Relaxed structures: Mg3ZnO4

In Mg3ZnO4, one Mg atom in 18 (site 1 of 2) was replaced by Li, Al or Bi. All runs used one cell of 48 atoms, in which the atoms and the lattice relaxed.

Li substituting for Mg (site 1 of 2) in Mg3ZnO4 (Cmmm), 1 in 18, relaxed in PBEsol:
{"group": "P-1", "cell": {"a": 7.898, "b": 7.904, "c": 8.467, "alpha": 74.39, "beta": 74.29, "gamma": 64.19}, "sites": [["Li", "1c", 0, 0.5, 0], ["Mg", "1d", 0.5, 0, 0], ["Mg", "1f", 0.5, 0, 0.5], ["Mg", "1g", 0, 0.5, 0.5], ["Mg", "2i", 0.0832, 0.0839, 0.5834], ["Mg", "2i", 0.1646, 0.6657, 0.6704], ["Mg", "2i", 0.1654, 0.6656, 0.1645], ["Mg", "2i", 0.2465, 0.2537, 0.7531], ["Mg", "2i", 0.3331, 0.8332, 0.333], ["Mg", "2i", 0.3339, 0.8343, 0.8333], ["Mg", "2i", 0.4117, 0.4182, 0.9179], ["O", "2i", 0.0005, 0.4996, 0.2562], ["O", "2i", 0.0816, 0.0814, 0.3374], ["O", "2i", 0.0849, 0.0859, 0.8294], ["O", "2i", 0.1667, 0.6685, 0.4164], ["O", "2i", 0.1708, 0.6716, 0.9144], ["O", "2i", 0.2492, 0.2476, 0.5038], ["O", "2i", 0.2565, 0.2459, 0.9975], ["O", "2i", 0.3326, 0.8346, 0.5827], ["O", "2i", 0.3336, 0.833, 0.0839], ["O", "2i", 0.4144, 0.4153, 0.6709], ["O", "2i", 0.418, 0.4185, 0.163], ["O", "2i", 0.4997, 0.0004, 0.7493], ["Zn", "2i", 0.0818, 0.0893, 0.0818], ["Zn", "2i", 0.2456, 0.254, 0.246], ["Zn", "2i", 0.4159, 0.4167, 0.4165]]}

Al substituting for Mg (site 1 of 2) in Mg3ZnO4 (Cmmm), 1 in 18, relaxed in PBEsol:
{"group": "P-1", "cell": {"a": 7.934, "b": 7.942, "c": 8.478, "alpha": 74.49, "beta": 74.37, "gamma": 64.63}, "sites": [["Al", "1c", 0, 0.5, 0], ["Mg", "1d", 0.5, 0, 0], ["Mg", "1f", 0.5, 0, 0.5], ["Mg", "1g", 0, 0.5, 0.5], ["Mg", "2i", 0.0832, 0.0831, 0.5834], ["Mg", "2i", 0.1666, 0.6672, 0.6663], ["Mg", "2i", 0.1674, 0.6662, 0.1669], ["Mg", "2i", 0.2501, 0.2501, 0.7499], ["Mg", "2i", 0.3333, 0.8322, 0.3341], ["Mg", "2i", 0.3342, 0.8345, 0.8325], ["Mg", "2i", 0.4169, 0.417, 0.9166], ["O", "2i", 0.0029, 0.4969, 0.766], ["O", "2i", 0.0822, 0.0813, 0.3365], ["O", "2i", 0.0856, 0.0843, 0.8305], ["O", "2i", 0.1591, 0.653, 0.9223], ["O", "2i", 0.1614, 0.668, 0.4172], ["O", "2i", 0.2346, 0.2688, 0.9968], ["O", "2i", 0.246, 0.2503, 0.5044], ["O", "2i", 0.3295, 0.8364, 0.585], ["O", "2i", 0.3384, 0.8301, 0.0815], ["O", "2i", 0.4144, 0.4148, 0.6709], ["O", "2i", 0.4205, 0.4177, 0.1625], ["O", "2i", 0.4964, 0.0046, 0.7524], ["Zn", "2i", 0.0838, 0.0801, 0.0847], ["Zn", "2i", 0.252, 0.2476, 0.2522], ["Zn", "2i", 0.4176, 0.4168, 0.4168]]}

Bi substituting for Mg (site 1 of 2) in Mg3ZnO4 (Cmmm), 1 in 18, relaxed in PBEsol:
{"group": "P-1", "cell": {"a": 8.031, "b": 8.047, "c": 8.604, "alpha": 74.58, "beta": 74.28, "gamma": 64.76}, "sites": [["Bi", "1g", 0, 0.5, 0.5], ["Mg", "1c", 0, 0.5, 0], ["Mg", "1d", 0.5, 0, 0], ["Mg", "1f", 0.5, 0, 0.5], ["Mg", "2i", 0.0846, 0.0729, 0.5869], ["Mg", "2i", 0.1698, 0.6693, 0.6718], ["Mg", "2i", 0.1708, 0.6738, 0.1575], ["Mg", "2i", 0.2545, 0.2428, 0.7571], ["Mg", "2i", 0.3349, 0.8338, 0.8335], ["Mg", "2i", 0.3368, 0.8382, 0.3304], ["Mg", "2i", 0.4166, 0.4164, 0.917], ["O", "2i", 0.0072, 0.4909, 0.7681], ["O", "2i", 0.0815, 0.0884, 0.3365], ["O", "2i", 0.084, 0.0844, 0.8306], ["O", "2i", 0.1723, 0.6873, 0.4092], ["O", "2i", 0.1732, 0.6649, 0.9155], ["O", "2i", 0.2536, 0.2498, 0.9976], ["O", "2i", 0.263, 0.2273, 0.5102], ["O", "2i", 0.3309, 0.8347, 0.585], ["O", "2i", 0.3391, 0.8313, 0.081], ["O", "2i", 0.4115, 0.4145, 0.6695], ["O", "2i", 0.4149, 0.4199, 0.1657], ["O", "2i", 0.4975, 0.0018, 0.7526], ["Zn", "2i", 0.0832, 0.0833, 0.0826], ["Zn", "2i", 0.2576, 0.2433, 0.2419], ["Zn", "2i", 0.4293, 0.4147, 0.4139]]}
